Relaxed structures: Hf3Zr3C2N2

One point defect at a time was put into Hf3Zr3C2N2: Zr vacancy (next to 3 C); N interstitial. The perfect cell has 30 atoms. Its lattice was held, and the atoms relaxed.

Hf3Zr3C2N2 (P1), relaxed in LDA:
30
Lattice="-0.0324 -3.2327 5.6171 -0.0324 6.4653 5.6171 -7.7252 0 -3.6999" pbc="T T T"
C -6.397 0 -1.822
Hf -0.007 0 -0.001
Hf -5.227 0 0.061
N -1.34 1.616 0.924
C -6.427 -1.616 0.992
C -6.427 1.617 0.992
Hf -2.507 0 1.859
Hf -2.507 3.233 1.859
Zr -0.029 -1.616 2.81
Zr -0.029 1.616 2.81
Zr -5.192 -1.616 2.862
Zr -5.192 1.616 2.862
Zr -5.192 4.849 2.862
N -1.37 0 3.738
N -1.37 3.232 3.738
C -6.429 0 3.796
C -6.429 3.233 3.796
Zr -2.584 -1.616 4.672
Zr -2.584 1.616 4.672
Zr -2.584 4.849 4.672
Hf -0.039 0 5.616
Hf -0.039 3.233 5.616
Hf -5.259 0 5.678
Hf -5.259 3.233 5.678
N -1.372 1.616 6.541
N -1.372 4.849 6.541
C -6.46 1.617 6.609
Hf -2.54 3.233 7.476
Zr -0.061 1.616 8.427
N -1.402 3.232 9.355

A neutral Zr vacancy (next to 3 C) in Hf3Zr3C2N2 (P1), 30-atom cell, relaxed in LDA:
29
Lattice="-0.0324 -3.2327 5.6171 -0.0324 6.4653 5.6171 -7.7252 0 -3.6999" pbc="T T T"
C -6.42 -0.053 -1.792
Zr -7.719 1.613 -0.916
Hf -5.257 -0.059 0.037
C -6.454 -1.618 0.943
N -1.31 1.609 0.913
C -6.4 1.597 0.977
Hf -2.489 0.015 1.841
Hf -7.73 -3.198 1.932
Hf -7.736 -0.031 1.928
Hf -2.516 3.233 1.87
Zr -5.221 1.589 2.884
Zr -5.221 4.884 2.888
N -1.366 0.003 3.741
N -1.354 3.225 3.735
C -6.452 0.054 3.831
C -6.428 3.233 3.789
Zr -2.578 -1.62 4.676
Zr -2.557 1.623 4.675
Zr -2.563 4.837 4.673
Hf -0.044 3.231 5.615
Hf -5.277 0.024 5.657
Hf -5.273 3.274 5.675
N -1.371 4.85 6.543
C -6.443 1.641 6.618
N -1.368 1.62 6.555
Hf -2.543 3.212 7.465
Zr -0.082 1.632 8.44
Zr -0.104 4.836 8.419
N -1.397 3.232 9.361

A neutral N interstitial in Hf3Zr3C2N2 (P1), 30-atom cell, relaxed in LDA:
31
Lattice="-0.0324 -3.2327 5.6171 -0.0324 6.4653 5.6171 -7.7252 0 -3.6999" pbc="T T T"
C -6.397 -0.014 -1.833
Hf -0.004 -0.001 0.001
Hf -5.219 -0.044 0.07
N -1.352 1.617 0.933
C -6.516 -1.613 0.995
C -6.421 1.613 0.992
Hf -2.547 -0.05 1.834
Hf -7.751 3.229 1.912
Hf -2.515 3.24 1.874
Zr -5.189 -1.623 2.82
Zr -0.027 -1.615 2.807
Zr -0.022 1.606 2.803
Zr -5.199 1.621 2.862
Zr -5.198 4.845 2.85
N -1.379 -0.004 3.739
N -1.37 3.232 3.741
C -6.431 0.006 3.794
C -6.426 3.239 3.792
Zr -2.565 -1.617 4.682
Zr -2.565 1.617 4.672
Zr -2.597 4.854 4.721
Hf -0.045 0.005 5.622
Hf -5.248 -0.005 5.669
Hf -5.244 3.276 5.698
N -1.376 1.624 6.547
N -1.274 4.847 6.539
C -6.45 1.614 6.605
N -3.88 4.848 6.571
Hf -2.572 3.278 7.461
Zr -0.066 1.626 8.432
N -1.403 3.242 9.361
